Computed properties of Mo2WSe6 (C2/m)

This crystal was modelled from Sn2PtSe6 (C2/m; itself made from SnSe2 by substitution) by replacing Sn by Mo, then replacing Pt by W.

How was it computed?
Structure relaxed by r2SCAN+rVV10 in the program VASP. Relaxed separately: rev-vdW-DF2 (VASP).

Computing times, on virtual CPUs of a shared Intel Xeon server
Method | k-points | One run
r2SCAN+rVV10 (VASP) | 9×9×4 | 3 min on 8 CPUs
rev-vdW-DF2 (VASP) | 9×9×4 | 2.3 min on 4 CPUs
r2SCAN (VASP) | 9×9×4 | 5.6 min on 2 CPUs
TASK (VASP) | 9×9×4 | 2.9 min on 4 CPUs
HSE06 (VASP) | 5×5×2 | 13 min on 16 CPUs
One run is the wall time to compute the 9-atom cell from scratch, at fixed geometry with those k-points, plus any analysis of its bands, orbitals and charges, which differs between methods.

A machine-learned potential finds that this structure, once disturbed, distorts and gains at least 107 meV per atom. The density of states is a broadened average over interpolated bands, and can be 20% or more from the value at the Fermi level itself.

Where are the atoms?
The crystal is monoclinic (C2/m). Its primitive cell in POSCAR format:
Mo2WSe6
1.0
-3.3518 0 0
1.6759 7.1454 0.6348
0 -2.4991 -8.3886
Se Mo W
6 2 1
Direct
0.1305 0.2611 0.0446
0.5166 0.0332 0.2962
0.8119 0.6238 0.3525
0.1881 0.3762 0.6475
0.4834 0.9668 0.7038
0.8695 0.7389 0.9554
0.3149 0.6298 0.1187
0.6851 0.3702 0.8813
0 0 0.5

What does the calculation predict?
Method | Formation energy (eV/atom) | Volume per atom (Å³) | Density of states at E_F (states/eV per atom)
r2SCAN+rVV10 | −0.482 | 21.73 | 0.51
rev-vdW-DF2 | −0.420 | 21.44 | 0.58

It has no band gap in r2SCAN+rVV10, and the states at the Fermi level are mainly W d, Se p and Mo d. The tight-binding model GFN1-xTB has no result, as it relaxes the crystal to another structure.